Relaxed structures: Li3Pb

In Li3Pb, one Pb atom in 8 was replaced by Ag, In or Bi. All runs used one cell of 32 atoms, in which the atoms and the lattice relaxed.

Li3Pb (Fm-3m), relaxed in PBE (CP2K):
{"group": "Fm-3m", "cell": {"a": 6.76}, "sites": [["Li", "4b", 0, 0, 0.5], ["Li", "8c", 0.25, 0.25, 0.25], ["Pb", "4a", 0, 0, 0]]}

Ag substituting for Pb in Li3Pb (Fm-3m), 1 in 8, relaxed in PBEsol (VASP):
{"group": "Fm-3m", "cell": {"a": 13.167}, "sites": [["Ag", "4a", 0, 0, 0], ["Li", "8c", 0.25, 0.25, 0.25], ["Li", "24e", 0, 0, 0.2567], ["Li", "32f", 0.1242, 0.1242, 0.1242], ["Li", "32f", 0.1263, 0.1263, 0.3737], ["Pb", "4b", 0, 0, 0.5], ["Pb", "24d", 0, 0.25, 0.25]]}

Ag substituting for Pb in Li3Pb (Fm-3m), 1 in 8, relaxed in PBE (CP2K):
{"group": "Fm-3m", "cell": {"a": 13.475}, "sites": [["Ag", "4a", 0, 0, 0], ["Li", "8c", 0.25, 0.25, 0.25], ["Li", "24e", 0, 0, 0.2562], ["Li", "32f", 0.1235, 0.1235, 0.1235], ["Li", "32f", 0.1262, 0.1262, 0.3738], ["Pb", "4b", 0, 0, 0.5], ["Pb", "24d", 0, 0.25, 0.25]]}

In substituting for Pb in Li3Pb (Fm-3m), 1 in 8, relaxed in PBEsol (VASP):
{"group": "Fm-3m", "cell": {"a": 13.204}, "sites": [["In", "4a", 0, 0, 0], ["Li", "8c", 0.25, 0.25, 0.25], ["Li", "24e", 0, 0, 0.2521], ["Li", "32f", 0.1255, 0.1255, 0.3745], ["Li", "32f", 0.1261, 0.1261, 0.1261], ["Pb", "4b", 0, 0, 0.5], ["Pb", "24d", 0, 0.25, 0.25]]}

In substituting for Pb in Li3Pb (Fm-3m), 1 in 8, relaxed in PBE (CP2K):
{"group": "Fm-3m", "cell": {"a": 13.506}, "sites": [["In", "4a", 0, 0, 0], ["Li", "8c", 0.25, 0.25, 0.25], ["Li", "24e", 0, 0, 0.2517], ["Li", "32f", 0.1254, 0.1254, 0.3746], ["Li", "32f", 0.1255, 0.1255, 0.1255], ["Pb", "4b", 0, 0, 0.5], ["Pb", "24d", 0, 0.25, 0.25]]}

Bi substituting for Pb in Li3Pb (Fm-3m), 1 in 8, relaxed in PBEsol (VASP):
{"group": "Fm-3m", "cell": {"a": 13.22}, "sites": [["Bi", "4a", 0, 0, 0], ["Li", "8c", 0.25, 0.25, 0.25], ["Li", "24e", 0, 0, 0.2497], ["Li", "32f", 0.125, 0.125, 0.125], ["Li", "32f", 0.125, 0.125, 0.375], ["Pb", "4b", 0, 0, 0.5], ["Pb", "24d", 0, 0.25, 0.25]]}

Bi substituting for Pb in Li3Pb (Fm-3m), 1 in 8, relaxed in PBE (CP2K):
{"group": "Fm-3m", "cell": {"a": 13.529}, "sites": [["Bi", "4a", 0, 0, 0], ["Li", "8c", 0.25, 0.25, 0.25], ["Li", "24e", 0, 0, 0.2494], ["Li", "32f", 0.1247, 0.1247, 0.1247], ["Li", "32f", 0.1249, 0.1249, 0.3751], ["Pb", "4b", 0, 0, 0.5], ["Pb", "24d", 0, 0.25, 0.25]]}
